Computed properties of Al3P2As (C2221)

This crystal was derived from In3P2As (I-4m2; itself made from InP by substitution) by replacing In by Al, then rearranging the P and As atoms into a pattern of space group C2221.

How was it computed?
VASP relaxed the cell in PBEsol, with PBE PAW potentials (Al, P, As), a 370 eV cutoff, Gaussian smearing of 0.02 eV. That geometry also served for the hybrid HSE06@PBE (GPAW) and r2SCAN+D3(BJ) (GPAW). A copy was also relaxed with the machine-learned potential PET-MAD-S 1.6.

Computing times, on virtual CPUs of a shared server
Method | k-points | One run
PBEsol (VASP) | 5×5×5 | not given
r2SCAN+D3(BJ) (GPAW) | 5×5×5 | 5.1 min on 2 CPUs
HSE06@PBE (GPAW) | 3×3×3 | 2.7 min on 2 CPUs
PET-MAD-S 1.6 | n/a | under 1 s on 1 CPU
One run is the wall time to compute the 12-atom cell from scratch, at fixed geometry with those k-points, plus any analysis of its bands, orbitals and charges, which differs between methods.

The formation energy's elemental references include orthorhombic P.

Where are the atoms?
data_Al3P2As
_symmetry_space_group_name_H-M 'C2221'
_symmetry_Int_Tables_number 20
_cell_length_a 5.54
_cell_length_b 16.61
_cell_length_c 5.54
_cell_angle_alpha 90
_cell_angle_beta 90
_cell_angle_gamma 90
loop_
_atom_site_label
_atom_site_fract_x
_atom_site_fract_y
_atom_site_fract_z
P1 0 0.749 0.25
P2 0 0.4161 0.25
As1 0 0.0848 0.25
Al1 0.2598 0 0
Al2 0.2453 0.3313 0.0083

What does the calculation predict?
Property | Method and value
Band gap (eV) | PBEsol gives 1.37, HSE06@PBE gives 2.18, r2SCAN+D3(BJ) gives 1.85
Formation energy (eV/atom) | PBEsol gives −0.524, PET-MAD-S 1.6 gives −0.692
Volume per atom (Å³) | PBEsol gives 21.24, PET-MAD-S 1.6 gives 21.29
Bulk modulus (GPa) | PET-MAD-S 1.6 gives 75
Harmonic-mean hole mass (m_e) | PBEsol gives 0.31

In PBEsol the gap is direct in this ordered cell; the valence edge is mainly P p and As p.

What is known of its stability?
At 0 K, PET-MAD-S 1.6 finds no imaginary vibration in a supercell of 48 atoms.